Orthorhombic Cs3KPd2Cl8 from first principles

Cs3KPd2Cl8 was derived from Cs2PdCl4 (P4/mmm) by replacing 25% of the Cs by K in an ordered pattern.

PBEsol: plane-wave DFT (VASP), gave the structure
PET-OMAD-S: machine-learned potential, relaxed for itself
r2SCAN: meta-GGA DFT (VASP), at the PBEsol geometry

Computing times, on virtual CPUs of a shared server
Method | k-points | One run
PBEsol (VASP) | 4×4×4 | 2.7 min on 2 CPUs
r2SCAN (VASP) | 4×4×4 | 8.7 min on 4 CPUs
PET-OMAD-S | n/a | under 1 s on 1 CPU
One run is the wall time to compute the 14-atom cell from scratch, at fixed geometry with those k-points, plus any analysis of its bands, orbitals and charges, which differs between methods.

Orthorhombic, Fmmm (No. 69), with a = 8.996 Å, b = 14.237 Å, c = 14.945 Å
Cl 32p (0.262, 0.1357, 0.1080)
Pd 8e (1/4, 1/4, 0)
K 4b (0, 0, 1/2)
Cs 4a (0, 0, 0), 8c (0, 1/4, 1/4)

Cs has 8 Cl at 3.42 to 3.57 Å; K has 8 Cl at 3.30 Å; Pd has 4 Cl at 2.29 Å.

At 0 K, PET-OMAD-S finds no imaginary vibration at the zone centre. Its PBEsol energy of mixing from Cs2PdCl4 and K2PdCl4 in the P4/mmm structure is +5 meV/atom.

Method | Band gap (eV) | Formation energy (eV/atom) | Volume per atom (Å³) | Bulk modulus (GPa)
PBEsol | 1.69 | −1.444 | 34.18 | n/a
PET-OMAD-S | n/a | −1.437 | 34.16 | 12
r2SCAN | 2.01 | n/a | n/a | n/a

In PBEsol the gap is direct in this ordered cell; the valence edge is mainly Pd d and Cl p; the conduction edge is mainly Pd d and Cl p.